Crystal record: ScZrMo4 (F-43m)

This crystal was modelled from ScHfMo4 (F-43m) by replacing Hf by Zr.

We optimised the atoms and lattice with plane-wave r2SCAN in our DFT code, keeping the symmetry. For comparison we relaxed it with the hybrid HSE06 (our DFT code).

Computing times, on virtual CPUs of a shared AMD EPYC server
Method | k-points | One run
r2SCAN (our DFT code) | 9×9×9 | 47 s on 1 CPU
SCAN (VASP) | 9×9×9 | not given
HSE06 (our DFT code) | 7×7×7 | 53 s on 4 CPUs
One run is the wall time to compute the 6-atom cell from scratch, at fixed geometry with those k-points, plus any analysis of its bands, orbitals and charges, which differs between methods.

The plasma energy is the unscreened one, from the bands' slopes on the Fermi surface, which was sampled on a fine grid of its own, and not on the k-mesh. It is not the plasmon's energy, which is shifted by transitions between bands. Among metals that have been measured, Drude fits to optical data mostly come within 10% of such values for simple and noble metals. They are up to about 40% lower for transition metals and their compounds, and lower still for strongly correlated ones. The resistivity is only the part that phonons cause in a perfect, ordered crystal, by the Boltzmann equation with harmonic phonons and no thermal expansion. In tests, half of 74 compounds measured 1.1 to 2 times r2SCAN's value, or 1.2 to 2.1 times PBEsol's, in part from their defects. A quarter measured more, carbides often several times as much, and a few about a third less than was computed. HSE06 tends to make a metal's bands too wide and its moments too large, so a GGA is often nearer to measurement.

The crystal is cubic (F-43m). Its primitive cell in extended XYZ format, in Å:
6
Lattice="0 3.7887 3.7887 3.7887 0 3.7887 3.7887 3.7887 0" pbc="T T T"
Sc 0 0 0
Mo 4.738 2.84 4.738
Mo 4.738 4.738 2.84
Mo 2.84 2.84 2.84
Mo 2.84 4.738 4.738
Zr 5.683 5.683 5.683

Formation energy (eV/atom): r2SCAN gives −0.073, HSE06 gives −0.039
Volume per atom (Å³): r2SCAN gives 18.13, HSE06 gives 17.92
Resistivity from phonons at 300 K (mean over directions), in μΩ cm: r2SCAN gives 20.3
Drude plasma energy (mean over directions), in eV: r2SCAN gives 4.96

It has no band gap in r2SCAN, and the states at the Fermi level are mainly Mo d and Zr d. It has none in HSE06 either.

At 0 K, r2SCAN finds no imaginary vibration in a supercell of 48 atoms.